Relaxed structures: TlSnGaF6

In TlSnGaF6, every Sn atom was replaced by Ge or Pb. Each began in the structure of TlSnGaF6, and the atoms and the lattice relaxed within its symmetry.

TlGeGaF6 (P3), relaxed in r2SCAN:
{"group": "P3", "cell": {"a": 5.58, "c": 5.585}, "sites": [["F", "3d", 0.1389, 0.7967, 0.6316], ["F", "3d", 0.4847, 0.0046, 0.2602], ["Ga", "1b", "1/3", "2/3", 0.4661], ["Ge", "1c", "2/3", "1/3", 0.4715], ["Tl", "1a", 0, 0, 0.9848]]}

TlGeGaF6 (P3), held on the lattice of TlSnGaF6, relaxed in PBEsol (doubtful):
{"group": "P3", "cell": {"a": 5.691, "c": 5.432}, "sites": [["F", "3d", 0.005, 0.4521, 0.2546], ["F", "3d", 0.0913, 0.732, 0.6382], ["Ga", "1b", "1/3", "2/3", 0.4607], ["Ge", "1c", "2/3", "1/3", 0.474], ["Tl", "1a", 0, 0, 0.9845]]}
